Relaxed structures: ZnTe

A uniaxial stress strained ZnTe along [11-20]. Positive strain is tensile. The atoms and the rest of the lattice relaxed, so that the only stress is the imposed one.

ZnTe (P63mc), relaxed in HSE06 (VASP):
{"group": "P6_3mc", "cell": {"a": 4.334, "c": 7.129}, "sites": [["Te", "2b", "1/3", "2/3", 0.3794], ["Zn", "2b", "1/3", "2/3", 0.0056]]}

ZnTe (P63mc), relaxed in AM05 (VASP):
{"group": "P6_3mc", "cell": {"a": 4.298, "c": 7.068}, "sites": [["Te", "2b", "1/3", "2/3", 0.3794], ["Zn", "2b", "1/3", "2/3", 0.0056]]}

ZnTe (P63mc), relaxed in LDA (SIESTA):
{"group": "P6_3mc", "cell": {"a": 4.281, "c": 7.02}, "sites": [["Te", "2b", "1/3", "2/3", 0.3798], ["Zn", "2b", "1/3", "2/3", 0.0052]]}

ZnTe (P63mc), -2% uniaxial strain along [11-20], relaxed in HSE06 (VASP):
{"group": "Cmc2_1", "cell": {"a": 4.247, "b": 7.562, "c": 7.15}, "sites": [["Te", "4a", 0, 0.337, 0.1213], ["Zn", "4a", 0, 0.3329, 0.4936]]}

ZnTe (P63mc), -2% uniaxial strain along [11-20], relaxed in PBEsol (GPAW):
{"group": "Cmc2_1", "cell": {"a": 4.184, "b": 7.452, "c": 7.051}, "sites": [["Te", "4a", 0, 0.3372, 0.1216], ["Zn", "4a", 0, 0.3329, 0.4934]]}

ZnTe (P63mc), -2% uniaxial strain along [11-20], relaxed in r2SCAN (VASP):
{"group": "Cmc2_1", "cell": {"a": 4.227, "b": 7.523, "c": 7.121}, "sites": [["Te", "4a", 0, 0.337, 0.1216], ["Zn", "4a", 0, 0.3329, 0.4934]]}

ZnTe (P63mc), -2% uniaxial strain along [11-20], relaxed in AM05 (VASP):
{"group": "Cmc2_1", "cell": {"a": 4.212, "b": 7.499, "c": 7.09}, "sites": [["Te", "4a", 0, 0.3369, 0.1214], ["Zn", "4a", 0, 0.3331, 0.4936]]}

ZnTe (P63mc), -2% uniaxial strain along [11-20], relaxed in LDA (SIESTA):
{"group": "Cmc2_1", "cell": {"a": 4.196, "b": 7.478, "c": 7.046}, "sites": [["Te", "4a", 0, 0.3381, 0.1211], ["Zn", "4a", 0, 0.3321, 0.4939]]}

ZnTe (P63mc), -1% uniaxial strain along [11-20], relaxed in HSE06 (VASP):
{"group": "Cmc2_1", "cell": {"a": 4.29, "b": 7.536, "c": 7.139}, "sites": [["Te", "4a", 0, 0.3352, 0.1209], ["Zn", "4a", 0, 0.3332, 0.4941]]}

ZnTe (P63mc), -1% uniaxial strain along [11-20], relaxed in PBEsol (GPAW):
{"group": "Cmc2_1", "cell": {"a": 4.227, "b": 7.424, "c": 7.04}, "sites": [["Te", "4a", 0, 0.3352, 0.1211], ["Zn", "4a", 0, 0.3332, 0.4939]]}

ZnTe (P63mc), -1% uniaxial strain along [11-20], relaxed in r2SCAN (VASP):
{"group": "Cmc2_1", "cell": {"a": 4.27, "b": 7.497, "c": 7.108}, "sites": [["Te", "4a", 0, 0.3353, 0.1211], ["Zn", "4a", 0, 0.3329, 0.4939]]}

ZnTe (P63mc), -1% uniaxial strain along [11-20], relaxed in AM05 (VASP):
{"group": "Cmc2_1", "cell": {"a": 4.255, "b": 7.472, "c": 7.079}, "sites": [["Te", "4a", 0, 0.3352, 0.121], ["Zn", "4a", 0, 0.3331, 0.494]]}

ZnTe (P63mc), -1% uniaxial strain along [11-20], relaxed in LDA (SIESTA):
{"group": "Cmc2_1", "cell": {"a": 4.239, "b": 7.447, "c": 7.033}, "sites": [["Te", "4a", 0, 0.3358, 0.1206], ["Zn", "4a", 0, 0.3326, 0.4944]]}

ZnTe (P63mc), +1% uniaxial strain along [11-20], relaxed in HSE06 (VASP):
{"group": "Cmc2_1", "cell": {"a": 4.377, "b": 7.479, "c": 7.116}, "sites": [["Te", "4a", 0, 0.3314, 0.6202], ["Zn", "4a", 0, 0.3337, 0.9948]]}

ZnTe (P63mc), +1% uniaxial strain along [11-20], relaxed in PBEsol (GPAW):
{"group": "Cmc2_1", "cell": {"a": 4.313, "b": 7.367, "c": 7.016}, "sites": [["Te", "4a", 0, 0.3313, 0.6203], ["Zn", "4a", 0, 0.3336, 0.9947]]}

ZnTe (P63mc), +1% uniaxial strain along [11-20], relaxed in r2SCAN (VASP):
{"group": "Cmc2_1", "cell": {"a": 4.356, "b": 7.443, "c": 7.084}, "sites": [["Te", "4a", 0, 0.3314, 0.6203], ["Zn", "4a", 0, 0.3336, 0.9947]]}

ZnTe (P63mc), +1% uniaxial strain along [11-20], relaxed in AM05 (VASP):
{"group": "Cmc2_1", "cell": {"a": 4.34, "b": 7.416, "c": 7.056}, "sites": [["Te", "4a", 0, 0.3315, 0.6202], ["Zn", "4a", 0, 0.3336, 0.9948]]}

ZnTe (P63mc), +1% uniaxial strain along [11-20], relaxed in LDA (SIESTA):
{"group": "Cmc2_1", "cell": {"a": 4.324, "b": 7.384, "c": 7.006}, "sites": [["Te", "4a", 0, 0.3307, 0.6198], ["Zn", "4a", 0, 0.3343, 0.9952]]}

ZnTe (P63mc), +2% uniaxial strain along [11-20], relaxed in HSE06 (VASP):
{"group": "Cmc2_1", "cell": {"a": 4.42, "b": 7.452, "c": 7.105}, "sites": [["Te", "4a", 0, 0.3294, 0.6198], ["Zn", "4a", 0, 0.3341, 0.9952]]}

ZnTe (P63mc), +2% uniaxial strain along [11-20], relaxed in PBEsol (GPAW):
{"group": "Cmc2_1", "cell": {"a": 4.355, "b": 7.337, "c": 7.004}, "sites": [["Te", "4a", 0, 0.3292, 0.6199], ["Zn", "4a", 0, 0.334, 0.9951]]}

ZnTe (P63mc), +2% uniaxial strain along [11-20], relaxed in r2SCAN (VASP):
{"group": "Cmc2_1", "cell": {"a": 4.4, "b": 7.413, "c": 7.073}, "sites": [["Te", "4a", 0, 0.3293, 0.6199], ["Zn", "4a", 0, 0.3341, 0.9951]]}

ZnTe (P63mc), +2% uniaxial strain along [11-20], relaxed in AM05 (VASP):
{"group": "Cmc2_1", "cell": {"a": 4.383, "b": 7.388, "c": 7.045}, "sites": [["Te", "4a", 0, 0.3295, 0.6198], ["Zn", "4a", 0, 0.334, 0.9952]]}

ZnTe (P63mc), +2% uniaxial strain along [11-20], relaxed in LDA (SIESTA):
{"group": "Cmc2_1", "cell": {"a": 4.367, "b": 7.351, "c": 6.993}, "sites": [["Te", "4a", 0, 0.3278, 0.6194], ["Zn", "4a", 0, 0.3353, 0.9956]]}

ZnTe (P63mc), +2% uniaxial strain along [11-20], other dimensions held, relaxed in HSE06 (VASP):
{"group": "Cmc2_1", "cell": {"a": 4.42, "b": 7.506, "c": 7.129}, "sites": [["Te", "4a", 0, 0.3304, 0.6198], ["Zn", "4a", 0, 0.3341, 0.9952]]}

ZnTe (P63mc), +2% uniaxial strain along [11-20], other dimensions held, relaxed in PBEsol (GPAW):
{"group": "Cmc2_1", "cell": {"a": 4.355, "b": 7.396, "c": 7.028}, "sites": [["Te", "4a", 0, 0.3306, 0.6199], ["Zn", "4a", 0, 0.3337, 0.9951]]}

ZnTe (P63mc), +2% uniaxial strain along [11-20], other dimensions held, relaxed in r2SCAN (VASP):
{"group": "Cmc2_1", "cell": {"a": 4.4, "b": 7.471, "c": 7.095}, "sites": [["Te", "4a", 0, 0.331, 0.6198], ["Zn", "4a", 0, 0.3334, 0.9952]]}

ZnTe (P63mc), +2% uniaxial strain along [11-20], other dimensions held, relaxed in AM05 (VASP):
{"group": "Cmc2_1", "cell": {"a": 4.383, "b": 7.444, "c": 7.067}, "sites": [["Te", "4a", 0, 0.3308, 0.6198], ["Zn", "4a", 0, 0.3335, 0.9952]]}

ZnTe (P63mc), +2% uniaxial strain along [11-20], other dimensions held, relaxed in LDA (SIESTA):
{"group": "Cmc2_1", "cell": {"a": 4.367, "b": 7.415, "c": 7.019}, "sites": [["Te", "4a", 0, 0.3296, 0.6193], ["Zn", "4a", 0, 0.3347, 0.9957]]}
